Relaxed structures: CaF2

In CaF2, a fraction x of the Ca atoms was replaced by Mg. Every composition used one cell of 12 atoms with 4 of these sites, and the atoms and the lattice relaxed.

CaF2 (Fm-3m), relaxed in AM05 (VASP):
{"group": "Fm-3m", "cell": {"a": 5.445}, "sites": [["Ca", "4a", 0, 0, 0], ["F", "8c", 0.25, 0.25, 0.25]]}

CaF2 (Fm-3m), relaxed in vdW-DF-cx (SIESTA):
{"group": "Fm-3m", "cell": {"a": 5.462}, "sites": [["Ca", "4a", 0, 0, 0], ["F", "8c", 0.25, 0.25, 0.25]]}

Ca3MgF8 (Pm-3m), unstable to distortion according to a learned potential, relaxed in PBEsol (Quantum ESPRESSO):
{"group": "Pm-3m", "cell": {"a": 5.308}, "sites": [["Ca", "3c", 0, 0.5, 0.5], ["F", "8g", 0.2416, 0.2416, 0.2416], ["Mg", "1a", 0, 0, 0]]}

Ca3MgF8 (Pm-3m), unstable to distortion according to a learned potential, relaxed in AM05 (VASP):
{"group": "Pm-3m", "cell": {"a": 5.329}, "sites": [["Ca", "3c", 0, 0.5, 0.5], ["F", "8g", 0.2416, 0.2416, 0.2416], ["Mg", "1a", 0, 0, 0]]}

Ca3MgF8 (Pm-3m), unstable to distortion according to a learned potential, relaxed in vdW-DF-cx (SIESTA):
{"group": "Pm-3m", "cell": {"a": 5.355}, "sites": [["Ca", "3c", 0, 0.5, 0.5], ["F", "8g", 0.2422, 0.2422, 0.2422], ["Mg", "1a", 0, 0, 0]]}

CaMgF4 (P4/mmm), relaxed in PBEsol (Quantum ESPRESSO):
{"group": "P4/mmm", "cell": {"a": 3.654, "c": 5.24}, "sites": [["Ca", "1a", 0, 0, 0], ["F", "4i", 0, 0.5, 0.2663], ["Mg", "1d", 0.5, 0.5, 0.5]]}

CaMgF4 (P4/mmm), relaxed in AM05 (VASP):
{"group": "P4/mmm", "cell": {"a": 3.666, "c": 5.256}, "sites": [["Ca", "1a", 0, 0, 0], ["F", "4i", 0, 0.5, 0.2665], ["Mg", "1d", 0.5, 0.5, 0.5]]}

CaMgF4 (P4/mmm), relaxed in vdW-DF-cx (SIESTA):
{"group": "P4/mmm", "cell": {"a": 3.694, "c": 5.284}, "sites": [["Ca", "1a", 0, 0, 0], ["F", "4i", 0, 0.5, 0.2653], ["Mg", "1d", 0.5, 0.5, 0.5]]}

CaMg3F8 (Pm-3m), unstable to distortion according to a learned potential, relaxed in PBEsol (Quantum ESPRESSO):
{"group": "Pm-3m", "cell": {"a": 5.071}, "sites": [["Ca", "1b", 0.5, 0.5, 0.5], ["F", "8g", 0.2421, 0.2421, 0.2421], ["Mg", "3d", 0, 0, 0.5]]}

CaMg3F8 (Pm-3m), unstable to distortion according to a learned potential, relaxed in AM05 (VASP):
{"group": "Pm-3m", "cell": {"a": 5.082}, "sites": [["Ca", "1b", 0.5, 0.5, 0.5], ["F", "8g", 0.242, 0.242, 0.242], ["Mg", "3d", 0, 0, 0.5]]}

CaMg3F8 (Pm-3m), unstable to distortion according to a learned potential, relaxed in vdW-DF-cx (SIESTA):
{"group": "Pm-3m", "cell": {"a": 5.125}, "sites": [["Ca", "1b", 0.5, 0.5, 0.5], ["F", "8g", 0.2425, 0.2425, 0.2425], ["Mg", "3d", 0, 0, 0.5]]}

MgF2 (Fm-3m), relaxed in PBEsol (Quantum ESPRESSO):
{"group": "Fm-3m", "cell": {"a": 4.937}, "sites": [["F", "8c", 0.25, 0.25, 0.25], ["Mg", "4a", 0, 0, 0]]}

MgF2 (Fm-3m), relaxed in AM05 (VASP):
{"group": "Fm-3m", "cell": {"a": 4.944}, "sites": [["F", "8c", 0.25, 0.25, 0.25], ["Mg", "4a", 0, 0, 0]]}

MgF2 (Fm-3m), relaxed in vdW-DF-cx (SIESTA):
{"group": "Fm-3m", "cell": {"a": 4.997}, "sites": [["F", "8c", 0.25, 0.25, 0.25], ["Mg", "4a", 0, 0, 0]]}
